Computed properties of CaMg3Cl8 (C2/m)

This crystal was modelled from MgCl2 (P-3m1) by replacing 25% of the Mg by Ca in an ordered pattern.

The geometry is from PBE+D3(BJ) (420 eV cutoff) under symmetry constraints. Values from the machine-learned potential PET-MAD-S 1.6+D3(BJ) and r2SCAN+rVV10 follow a separate relaxation.

Computing times, on virtual CPUs of a shared Intel Xeon (Granite Rapids) server
Method | k-points | One run
PBE+D3(BJ) | 5×5×5 | 60 s on 1 CPU
r2SCAN+rVV10 | 5×5×5 | 85 s on 4 CPUs
PET-MAD-S 1.6+D3(BJ) | n/a | under 1 s on 1 CPU
One run is the wall time to compute the 12-atom cell from scratch, at fixed geometry with those k-points, plus any analysis of its bands, orbitals and charges, which differs between methods.

Monoclinic, C2/m (No. 12), with a = 11.666 Å, b = 7.476 Å, c = 8.713 Å, β = 132.0°
Ca 2a (0, 0, 0)
Mg 4f (1/4, 1/4, 1/2), 2b (0, 1/2, 0)
Cl 8j (0.2080, 0.266, 0.176), 4i (0.5491, 0, 0.333), 4i (0.0590, 0, 0.354)

Ca has 6 Cl at 2.68 Å; Mg has 6 Cl at 2.51 to 2.56 Å.

Band gap (eV): PBE+D3(BJ) gives 5.27, r2SCAN+rVV10 gives 6.01
Formation energy (eV/atom): PBE+D3(BJ) gives −2.130, PET-MAD-S 1.6+D3(BJ) gives −2.348, r2SCAN+rVV10 gives −2.347
Volume per atom (Å³): PBE+D3(BJ) gives 23.54, PET-MAD-S 1.6+D3(BJ) gives 23.34, r2SCAN+rVV10 gives 23.46
Mean static permittivity: PBE+D3(BJ) gives 5.6
Bulk modulus (GPa): PBE+D3(BJ) gives 20, PET-MAD-S 1.6+D3(BJ) gives 24
Harmonic-mean electron mass (m_e): PBE+D3(BJ) gives 0.403
Harmonic-mean hole mass (m_e): PBE+D3(BJ) gives 1.28

In PBE+D3(BJ) the gap is direct in this ordered cell; the valence edge is mainly Cl p; the conduction edge is mainly Mg s and Cl s.

At 0 K, PBE+D3(BJ) finds no imaginary vibration at the zone centre. Its PBE+D3(BJ) energy of mixing from MgCl2 and CaCl2 in the P-3m1 structure is +19 meV/atom.